Crystal record: Y3CoInS7 (P63)

This crystal was derived from Y3CoAlS7 (P63) by replacing Al by In.

We optimised the atoms and lattice with plane-wave PBEsol in VASP, keeping the symmetry. We then ran r2SCAN (VASP) and HLE16 (VASP) on the result. For comparison we relaxed it with the machine-learned potential SevenNet-0.

Computing times, on virtual CPUs of a shared Intel Xeon server
Method | k-points | One run
PBEsol (VASP) | 4×4×6 | not given
HLE16 (VASP) | 4×4×6 | not given
r2SCAN (VASP) | 4×4×6 | not given
HSE06 (VASP) | 3×3×3 | not given
SevenNet-0 | n/a | under 1 s on 1 CPU
PBEsol+DMFT (w2dynamics) | 6×4×4 | 21 min on 8 CPUs
One run is the wall time to compute the 24-atom cell from scratch, at fixed geometry with those k-points, plus any analysis of its bands, orbitals and charges, which differs between methods. DMFT's k-points and times are for primitive cells, which can have fewer atoms, and one run covers its bands and all the iterations of its loop.

The formation energy's elemental references include the S8 molecule. HLE16 is the GGA HCTH with its exchange raised by a quarter and its correlation halved, for band gaps. The spins were started parallel, and another order may lie lower. A review of the runs doubts the spin moment per atom and band gap from HSE06 (VASP), as the run may have ended in a false, metastable or unconverged electronic or spin state.

Property | Method and value
Formation energy (eV/atom) | PBEsol gives −1.478, SevenNet-0 gives −1.406
Spin moment per atom (μB) | PBEsol gives 0.08, r2SCAN gives 0.17, HLE16 gives 0.25
Volume per atom (Å³) | PBEsol gives 20.04, SevenNet-0 gives 21.20
Bulk modulus (GPa) | SevenNet-0 gives 54

It has no band gap in PBEsol. Dynamical mean-field theory (PBEsol+DMFT in w2dynamics; U = 7.3 eV and J = 0.88 eV on Co d; a static U of 3 eV on S p) describes the paramagnet at 600 K. Such results depend on U and J, and some true Mott insulators stay metals. The paramagnet is a metal whose quasiparticles are damped, so its mass enhancement is rough. It has a mass enhancement of 2.6 and unscreened d moments of up to 1.0 μB.

At 0 K, SevenNet-0 finds no imaginary vibration in a supercell of 48 atoms.

The crystal is hexagonal, P63 (No. 173), with a = 9.466 Å, c = 6.199 Å. Its sites are In 2b (1/3, 2/3, 0.435); S 2b (2/3, 1/3, 0.319), 6c (0.0708, 0.5600, 0.255), 6c (0.2195, 0.1241, 0.100); Co 2a (0, 0, 0.346); Y 6c (0.1557, 0.3713, 0.001). In has 4 S at 2.38 to 2.44 Å.